Crystal record: Zr2TaTiSi8 (Cm)

This crystal was modelled from ZrTiSi4 (Amm2; itself made from TiSi2 by substitution) by replacing 50% of the Ti by Ta in an ordered pattern.

How was it computed?
The geometry is from PBE (VASP, 450 eV cutoff) under symmetry constraints. Values from the machine-learned potential MACE-MPA-0 follow a separate relaxation.

Computing times, on virtual CPUs of a shared server
Method | k-points | One run
PBE (VASP) | 6×6×5 | 3.1 min on 2 CPUs
SCAN (VASP) | 6×6×5 | 11 min on 2 CPUs
MACE-MPA-0 | n/a | under 1 s on 1 CPU
One run is the wall time to compute the 12-atom cell from scratch, at fixed geometry with those k-points, plus any analysis of its bands, orbitals and charges, which differs between methods.

The density of states is a broadened average over interpolated bands, and can be 20% or more from the value at the Fermi level itself.

Where are the atoms?
The crystal is monoclinic (Cm). Its primitive cell in fractional coordinates:
a, b, c = 5.144, 5.144, 7.365 Å; α, β, γ = 99.98°, 99.98°, 90.41°
Si 0.5226 0.0226 0.098
Si 0.0264 0.5264 0.0975
Si 0.7189 0.7191 0.8761
Si 0.2191 0.2189 0.8761
Si 0.3755 0.8755 0.5103
Si 0.8797 0.3797 0.5104
Si 0.8793 0.8764 0.5115
Si 0.3764 0.3793 0.5115
Ta 0.6976 0.1976 0.7904
Ti 0.1982 0.6982 0.7931
Zr 0.5542 0.5521 0.2126
Zr 0.0521 0.0542 0.2126

What is known of its stability?
At 0 K, MACE-MPA-0 finds no imaginary vibration in a supercell of 48 atoms. Its PBE energy of mixing from ZrTiSi4 and ZrTaSi4 in the Amm2 structure is −5 meV/atom.

What does the calculation predict?
Property | Method and value
Formation energy (eV/atom) | PBE gives −0.535, MACE-MPA-0 gives −0.549
Volume per atom (Å³) | PBE gives 15.74, MACE-MPA-0 gives 15.62
Bulk modulus (GPa) | MACE-MPA-0 gives 153
Density of states within 0.4 eV of E_F (states/eV per atom) | PBE gives 0.36

It has no band gap in PBE, and the states at the Fermi level are mainly Ti d, Zr d, Si p and Ta d.